Relaxed structures: AlB3As4

In AlB3As4 at 10 GPa, every Al atom was replaced by Ga or In. Each began in the structure of AlB3As4, and the atoms and the lattice relaxed at 10 GPa within its symmetry.

AlB3As4 (R3m), at 10 GPa, relaxed in r2SCAN+rVV10 (our DFT code):
{"group": "R3m", "cell": {"a": 3.42, "c": 34.554}, "sites": [["Al", "3a", 0, 0, 0.3109], ["As", "3a", 0, 0, 0.0097], ["As", "3a", 0, 0, 0.2418], ["As", "3a", 0, 0, 0.4975], ["As", "3a", 0, 0, 0.7534], ["B", "3a", 0, 0, 0.0683], ["B", "3a", 0, 0, 0.5562], ["B", "3a", 0, 0, 0.8122]]}

AlB3As4 (R3m), at 10 GPa, relaxed in HSE06 (our DFT code):
{"group": "R3m", "cell": {"a": 3.421, "c": 34.548}, "sites": [["Al", "3a", 0, 0, 0.689], ["As", "3a", 0, 0, 0.2466], ["As", "3a", 0, 0, 0.5026], ["As", "3a", 0, 0, 0.7584], ["As", "3a", 0, 0, 0.9902], ["B", "3a", 0, 0, 0.1878], ["B", "3a", 0, 0, 0.4439], ["B", "3a", 0, 0, 0.9316]]}

AlB3As4 (R3m), at 10 GPa, relaxed in HSE12 (our DFT code):
{"group": "R3m", "cell": {"a": 3.418, "c": 34.506}, "sites": [["Al", "3a", 0, 0, 0.311], ["As", "3a", 0, 0, 0.0098], ["As", "3a", 0, 0, 0.2416], ["As", "3a", 0, 0, 0.4974], ["As", "3a", 0, 0, 0.7534], ["B", "3a", 0, 0, 0.0684], ["B", "3a", 0, 0, 0.5562], ["B", "3a", 0, 0, 0.8122]]}

AlB3As4 (R3m), at 10 GPa, relaxed in LDA (CP2K):
{"group": "R3m", "cell": {"a": 3.37, "c": 34.434}, "sites": [["Al", "3a", 0, 0, 0.3102], ["As", "3a", 0, 0, 0.0104], ["As", "3a", 0, 0, 0.2414], ["As", "3a", 0, 0, 0.4975], ["As", "3a", 0, 0, 0.7538], ["B", "3a", 0, 0, 0.0686], ["B", "3a", 0, 0, 0.5559], ["B", "3a", 0, 0, 0.8122]]}

GaB3As4 (R3m), at 10 GPa, relaxed in r2SCAN (our DFT code):
{"group": "R3m", "cell": {"a": 3.433, "c": 34.372}, "sites": [["As", "3a", 0, 0, 0.0091], ["As", "3a", 0, 0, 0.2423], ["As", "3a", 0, 0, 0.4977], ["As", "3a", 0, 0, 0.7532], ["B", "3a", 0, 0, 0.0678], ["B", "3a", 0, 0, 0.5569], ["B", "3a", 0, 0, 0.8123], ["Ga", "3a", 0, 0, 0.3108]]}

GaB3As4 (R3m), at 10 GPa, relaxed in PBEsol (our DFT code):
{"group": "R3m", "cell": {"a": 3.403, "c": 34.466}, "sites": [["As", "3a", 0, 0, 0.0099], ["As", "3a", 0, 0, 0.2417], ["As", "3a", 0, 0, 0.4976], ["As", "3a", 0, 0, 0.7536], ["B", "3a", 0, 0, 0.0683], ["B", "3a", 0, 0, 0.5565], ["B", "3a", 0, 0, 0.8124], ["Ga", "3a", 0, 0, 0.31]]}

GaB3As4 (R3m), at 10 GPa, relaxed in HSE06 (our DFT code):
{"group": "R3m", "cell": {"a": 3.428, "c": 34.366}, "sites": [["As", "3a", 0, 0, 0.0093], ["As", "3a", 0, 0, 0.242], ["As", "3a", 0, 0, 0.4976], ["As", "3a", 0, 0, 0.7532], ["B", "3a", 0, 0, 0.068], ["B", "3a", 0, 0, 0.5567], ["B", "3a", 0, 0, 0.8123], ["Ga", "3a", 0, 0, 0.3108]]}

GaB3As4 (R3m), at 10 GPa, relaxed in HSE12 (our DFT code):
{"group": "R3m", "cell": {"a": 3.426, "c": 34.321}, "sites": [["As", "3a", 0, 0, 0.2468], ["As", "3a", 0, 0, 0.5024], ["As", "3a", 0, 0, 0.7579], ["As", "3a", 0, 0, 0.9907], ["B", "3a", 0, 0, 0.1877], ["B", "3a", 0, 0, 0.4433], ["B", "3a", 0, 0, 0.932], ["Ga", "3a", 0, 0, 0.6892]]}

InB3As4 (R3m), at 10 GPa, relaxed in r2SCAN (our DFT code):
{"group": "R3m", "cell": {"a": 3.24, "c": 40.156}, "sites": [["As", "3a", 0, 0, 0.2384], ["As", "3a", 0, 0, 0.5038], ["As", "3a", 0, 0, 0.7692], ["As", "3a", 0, 0, 0.9728], ["B", "3a", 0, 0, 0.1877], ["B", "3a", 0, 0, 0.4531], ["B", "3a", 0, 0, 0.9225], ["In", "3a", 0, 0, 0.7024]]}

InB3As4 (R3m), at 10 GPa, relaxed in PBEsol (our DFT code):
{"group": "R3m", "cell": {"a": 3.231, "c": 39.699}, "sites": [["As", "3a", 0, 0, 0.026], ["As", "3a", 0, 0, 0.2314], ["As", "3a", 0, 0, 0.4963], ["As", "3a", 0, 0, 0.7611], ["B", "3a", 0, 0, 0.0769], ["B", "3a", 0, 0, 0.5474], ["B", "3a", 0, 0, 0.8122], ["In", "3a", 0, 0, 0.2986]]}

InB3As4 (R3m), at 10 GPa, relaxed in r2SCAN+rVV10 (our DFT code):
{"group": "R3m", "cell": {"a": 3.234, "c": 39.961}, "sites": [["As", "3a", 0, 0, 0.0267], ["As", "3a", 0, 0, 0.2311], ["As", "3a", 0, 0, 0.4962], ["As", "3a", 0, 0, 0.7614], ["B", "3a", 0, 0, 0.0772], ["B", "3a", 0, 0, 0.5471], ["B", "3a", 0, 0, 0.8123], ["In", "3a", 0, 0, 0.298]]}

InB3As4 (R3m), at 10 GPa, relaxed in HSE06 (our DFT code):
{"group": "R3m", "cell": {"a": 3.227, "c": 40.374}, "sites": [["As", "3a", 0, 0, 0.2379], ["As", "3a", 0, 0, 0.5038], ["As", "3a", 0, 0, 0.7696], ["As", "3a", 0, 0, 0.9719], ["B", "3a", 0, 0, 0.1877], ["B", "3a", 0, 0, 0.4536], ["B", "3a", 0, 0, 0.9221], ["In", "3a", 0, 0, 0.7036]]}

InB3As4 (R3m), at 10 GPa, relaxed in HSE12 (our DFT code):
{"group": "R3m", "cell": {"a": 3.224, "c": 40.325}, "sites": [["As", "3a", 0, 0, 0.2378], ["As", "3a", 0, 0, 0.5038], ["As", "3a", 0, 0, 0.7696], ["As", "3a", 0, 0, 0.9719], ["B", "3a", 0, 0, 0.1876], ["B", "3a", 0, 0, 0.4535], ["B", "3a", 0, 0, 0.922], ["In", "3a", 0, 0, 0.7037]]}

InB3As4 (R3m), at 10 GPa, relaxed in LDA (CP2K):
{"group": "R3m", "cell": {"a": 3.206, "c": 39.498}, "sites": [["As", "3a", 0, 0, 0.2387], ["As", "3a", 0, 0, 0.5038], ["As", "3a", 0, 0, 0.7689], ["As", "3a", 0, 0, 0.9737], ["B", "3a", 0, 0, 0.1877], ["B", "3a", 0, 0, 0.4527], ["B", "3a", 0, 0, 0.9228], ["In", "3a", 0, 0, 0.7017]]}
